Relaxed structures: Sc5Ir3

In Sc5Ir3, one Sc atom in 20 (site 2 of 3) was replaced by Ti or Hf. All runs used one cell of 32 atoms, in which the atoms and the lattice relaxed.

Sc5Ir3 (P-1), relaxed in HSE06:
{"group": "P-1", "cell": {"a": 5.861, "b": 7.454, "c": 7.83, "alpha": 84.98, "beta": 68.05, "gamma": 76.47}, "sites": [["Ir", "2i", 0.1587, 0.5, 0.6825], ["Ir", "2i", 0.2507, 0, 0.4986], ["Ir", "2i", 0.4291, 0.8156, 0.9999], ["Sc", "2i", 0.0923, 0.1373, 0.2139], ["Sc", "2i", 0.1616, 0.7088, 0.3628], ["Sc", "2i", 0.2484, 0.5076, 0], ["Sc", "2i", 0.3062, 0.1372, 0.7863], ["Sc", "2i", 0.4753, 0.2914, 0.3631]]}

Ti substituting for Sc (site 2 of 3) in Sc5Ir3 (P-1), 1 in 20, relaxed in r2SCAN:
32
Lattice="-2.8596 -7.2354 -0.0003 -3.9875 0.0234 -7.2258 7.6451 -0.0531 -7.2357" pbc="T T T"
Sc 2.311 -1.547 -13.456
Sc 2.208 -4.612 -12.344
Sc 1.345 -7.265 -10.917
Ir -0.184 -4.971 -10.879
Ir 2.735 -2.314 -10.843
Sc 1.267 -0.017 -10.799
Sc -2.597 -4.563 -9.372
Sc 3.41 -4.593 -9.397
Sc 0.374 -2.681 -9.37
Ir 5.561 -0.123 -8.577
Ir -0.316 -0.014 -8.578
Sc 0.356 -5.721 -8.254
Sc 3.254 -1.562 -8.238
Sc -2.573 -1.525 -8.217
Ir 1.875 -3.663 -7.289
Ir 4.776 -3.618 -7.251
Ir -3.967 -3.578 -7.215
Ir -1.067 -3.623 -7.249
Sc 3.369 -5.749 -6.305
Sc 0.437 -1.548 -6.286
Sc -2.463 -5.676 -6.202
Ir -4.705 -7.221 -5.873
Ir 3.924 -0.084 -5.916
Sc 0.492 -4.679 -5.202
Sc 3.272 -2.69 -5.14
Sc -2.413 -2.651 -5.007
Sc 2.339 -0.04 -3.681
Ir 0.574 -2.369 -3.599
Sc -3.383 -7.22 -3.529
Ir -1.69 -4.828 -3.504
Ti -1.44 -2.566 -1.961
Sc -1.453 -5.696 -0.938

Ti substituting for Sc (site 2 of 3) in Sc5Ir3 (P-1), 1 in 20, relaxed in PBEsol:
32
Lattice="-2.7827 -7.1816 0.0379 -3.8424 0.0466 -7.1466 7.5829 -0.0711 -7.2754" pbc="T T T"
Sc 2.45 -1.517 -13.413
Sc 2.355 -4.594 -12.303
Sc 4.242 -0.036 -10.895
Ir -0.029 -4.922 -10.811
Ir 2.772 -2.304 -10.815
Sc 1.352 -0.006 -10.759
Sc 3.411 -4.571 -9.375
Sc -2.474 -4.522 -9.291
Sc 0.43 -2.644 -9.31
Ir 5.583 -0.115 -8.573
Ir -0.196 0.008 -8.506
Sc 0.423 -5.69 -8.199
Sc -2.456 -1.495 -8.155
Sc 3.276 -1.549 -8.235
Ir 1.93 -3.635 -7.262
Ir 4.776 -3.606 -7.257
Ir -0.956 -3.58 -7.19
Ir -3.808 -3.541 -7.134
Sc 3.408 -5.724 -6.289
Sc 0.541 -1.512 -6.249
Sc -2.317 -5.626 -6.133
Ir 3.885 -0.092 -5.945
Ir -1.782 0.019 -5.844
Sc 0.604 -4.651 -5.168
Sc 3.338 -2.676 -5.137
Sc -2.279 -2.615 -4.952
Sc 2.331 -0.049 -3.679
Ir 0.545 -2.369 -3.599
Sc -3.254 -7.147 -3.472
Ir -1.553 -4.777 -3.455
Ti -1.433 -2.537 -1.943
Sc -1.441 -5.678 -0.912

Ti substituting for Sc (site 2 of 3) in Sc5Ir3 (P-1), 1 in 20, relaxed in HSE06:
32
Lattice="-2.8661 -7.2084 -0.0278 -4.0121 0.002 -7.2531 7.6384 -0.0709 -7.2336" pbc="T T T"
Sc 2.307 -1.583 -13.471
Sc 2.196 -4.662 -12.407
Sc -1.628 -7.25 -10.86
Ir -0.199 -4.962 -10.926
Ir 2.686 -2.358 -10.861
Sc 4.183 -0.065 -10.933
Sc -2.629 -4.584 -9.415
Sc 3.393 -4.617 -9.415
Sc 0.32 -2.658 -9.376
Ir 5.528 -0.149 -8.576
Ir -0.367 -0.042 -8.599
Sc 0.322 -5.713 -8.307
Sc 3.205 -1.575 -8.275
Sc -2.63 -1.538 -8.255
Ir 1.861 -3.675 -7.318
Ir -3.993 -3.594 -7.26
Ir -1.091 -3.625 -7.275
Ir 4.761 -3.608 -7.27
Sc 3.386 -5.746 -6.319
Sc 0.434 -1.571 -6.281
Sc -2.448 -5.676 -6.218
Ir -4.701 -7.2 -5.921
Ir 3.936 -0.113 -5.929
Sc 0.506 -4.705 -5.241
Sc 3.276 -2.681 -5.168
Sc -2.425 -2.643 -5.031
Sc 2.337 -0.044 -3.68
Sc -3.405 -7.212 -3.566
Ir 0.512 -2.408 -3.59
Ir -1.656 -4.782 -3.528
Ti -1.468 -2.522 -1.953
Sc -1.48 -5.668 -0.981

Hf substituting for Sc (site 2 of 3) in Sc5Ir3 (P-1), 1 in 20, relaxed in r2SCAN:
32
Lattice="-2.9306 -7.2787 -0.0037 -4.0684 0.0138 -7.2667 7.6411 0.0189 -7.1895" pbc="T T T"
Sc 2.154 -1.518 -13.475
Sc 2.105 -4.582 -12.327
Sc 4.147 0.02 -10.896
Ir -0.261 -4.966 -10.849
Ir 2.691 -2.274 -10.838
Sc 1.215 0.015 -10.795
Sc -2.626 -4.598 -9.374
Sc 0.321 -2.659 -9.365
Sc 3.244 -4.582 -9.328
Ir 5.493 -0.055 -8.554
Ir -0.368 0.013 -8.59
Sc 0.286 -5.715 -8.207
Sc -2.63 -1.533 -8.24
Sc 3.195 -1.529 -8.194
Ir -4.076 -3.622 -7.272
Ir -1.144 -3.623 -7.246
Ir 1.783 -3.638 -7.221
Ir 4.71 -3.603 -7.211
Sc -2.573 -5.712 -6.266
Sc 0.352 -1.535 -6.267
Sc 3.284 -5.715 -6.232
Ir -4.833 -7.256 -5.911
Ir 3.944 0.008 -5.872
Sc 0.327 -4.604 -5.113
Sc 3.252 -2.652 -5.096
Sc -2.58 -2.637 -5.134
Sc -0.573 -7.264 -3.665
Sc -3.498 -7.249 -3.566
Ir -2.016 -4.927 -3.585
Ir 0.834 -2.284 -3.598
Hf -1.457 -2.65 -2.108
Sc -1.497 -5.732 -0.96

Hf substituting for Sc (site 2 of 3) in Sc5Ir3 (P-1), 1 in 20, relaxed in PBEsol:
32
Lattice="-2.8823 -7.2334 0.0043 -3.9529 0.0021 -7.1987 7.5665 0.0061 -7.2018" pbc="T T T"
Sc 2.224 -1.529 -13.414
Sc 2.194 -4.586 -12.283
Sc 4.154 -0.004 -10.858
Ir -0.172 -4.947 -10.802
Ir 2.715 -2.284 -10.789
Sc 1.271 0.001 -10.748
Sc -2.541 -4.582 -9.317
Sc 3.235 -4.567 -9.311
Sc 0.344 -2.647 -9.316
Ir 5.486 -0.056 -8.529
Ir -0.279 0.001 -8.525
Sc 0.323 -5.698 -8.177
Sc -2.554 -1.522 -8.174
Sc 3.177 -1.52 -8.167
Ir -3.957 -3.615 -7.21
Ir -1.077 -3.609 -7.204
Ir 1.806 -3.631 -7.2
Ir 4.679 -3.592 -7.202
Sc -2.464 -5.701 -6.23
Sc 3.301 -5.706 -6.232
Sc 0.403 -1.532 -6.234
Ir -4.739 -7.222 -5.872
Ir 3.899 -0.002 -5.881
Sc 0.395 -4.598 -5.098
Sc -2.487 -2.632 -5.088
Sc 3.254 -2.647 -5.086
Sc 2.343 0.002 -3.652
Ir -1.948 -4.901 -3.573
Ir 0.833 -2.281 -3.584
Sc -3.414 -7.203 -3.541
Hf -1.457 -2.625 -2.092
Sc -1.481 -5.702 -0.96

Hf substituting for Sc (site 2 of 3) in Sc5Ir3 (P-1), 1 in 20, relaxed in HSE06:
32
Lattice="-2.9347 -7.2524 -0.0164 -4.0935 0.0088 -7.3013 7.6289 0.0154 -7.1905" pbc="T T T"
Sc 2.139 -1.523 -13.495
Sc 2.087 -4.597 -12.373
Ir -0.295 -4.934 -10.89
Ir 2.668 -2.293 -10.865
Sc 4.123 0.016 -10.915
Sc 1.182 0.008 -10.833
Sc -2.668 -4.611 -9.405
Sc 0.28 -2.629 -9.384
Sc 3.211 -4.599 -9.334
Ir 5.451 -0.056 -8.557
Ir -0.418 0.006 -8.613
Sc 0.247 -5.693 -8.257
Sc -2.676 -1.536 -8.292
Sc 3.152 -1.532 -8.231
Ir -4.103 -3.62 -7.309
Ir -1.166 -3.609 -7.275
Ir 1.764 -3.633 -7.24
Ir 4.694 -3.584 -7.219
Sc -2.575 -5.692 -6.279
Sc 0.348 -1.538 -6.265
Sc 3.292 -5.694 -6.23
Ir -4.832 -7.23 -5.951
Ir 3.956 0.004 -5.888
Sc -2.583 -2.603 -5.176
Sc 0.327 -4.621 -5.146
Sc 3.249 -2.623 -5.115
Sc -0.582 -7.242 -3.678
Sc -3.515 -7.225 -3.594
Ir -2.029 -4.889 -3.608
Ir 0.82 -2.301 -3.602
Hf -1.482 -2.616 -2.107
Sc -1.521 -5.708 -0.989
